Relaxed structures: PtSSe

Biaxial strain was applied to PtSSe in the (010) plane. Positive strain is tensile. Indices refer to the conventional cell of the ordered crystal (C2/m). On the hexagonal axes of the simpler crystal in which S and Se aren't told apart, (010) is of the type {11-20}. The atoms and the rest of the lattice relaxed, so that the only stress is the imposed one.

PtSSe (C2/m), +1.5% biaxial strain in the (010) plane, relaxed in PBE+D3(BJ) (VASP):
{"group": "C2/m", "cell": {"a": 11.707, "b": 3.641, "c": 6.44, "beta": 122.76}, "sites": [["Pt", "2a", 0, 0, 0], ["Pt", "2d", 0, 0.5, 0.5], ["S", "4i", 0.1151, 0, 0.7838], ["Se", "4i", 0.1381, 0.5, 0.303]]}

PtSSe (C2/m), +3% biaxial strain in the (010) plane, relaxed in PBE+D3(BJ) (VASP):
{"group": "C2/m", "cell": {"a": 11.88, "b": 3.616, "c": 6.535, "beta": 122.76}, "sites": [["Pt", "2a", 0, 0, 0], ["Pt", "2d", 0, 0.5, 0.5], ["S", "4i", 0.1129, 0, 0.7831], ["Se", "4i", 0.1358, 0.5, 0.3026]]}

PtSSe (C2/m), +4.5% biaxial strain in the (010) plane, relaxed in PBE+D3(BJ) (VASP):
{"group": "C2/m", "cell": {"a": 12.054, "b": 3.593, "c": 6.63, "beta": 122.76}, "sites": [["Pt", "2a", 0, 0, 0], ["Pt", "2d", 0, 0.5, 0.5], ["S", "4i", 0.1106, 0, 0.7823], ["Se", "4i", 0.1335, 0.5, 0.3021]]}

PtSSe (C2/m), +4.5% biaxial strain in the (010) plane, other dimensions held, relaxed in PBE+D3(BJ) (VASP):
{"group": "C2/m", "cell": {"a": 12.054, "b": 3.667, "c": 6.63, "beta": 122.76}, "sites": [["Pt", "2a", 0, 0, 0], ["Pt", "2d", 0, 0.5, 0.5], ["S", "4i", 0.1087, 0, 0.7788], ["Se", "4i", 0.1317, 0.5, 0.2983]]}
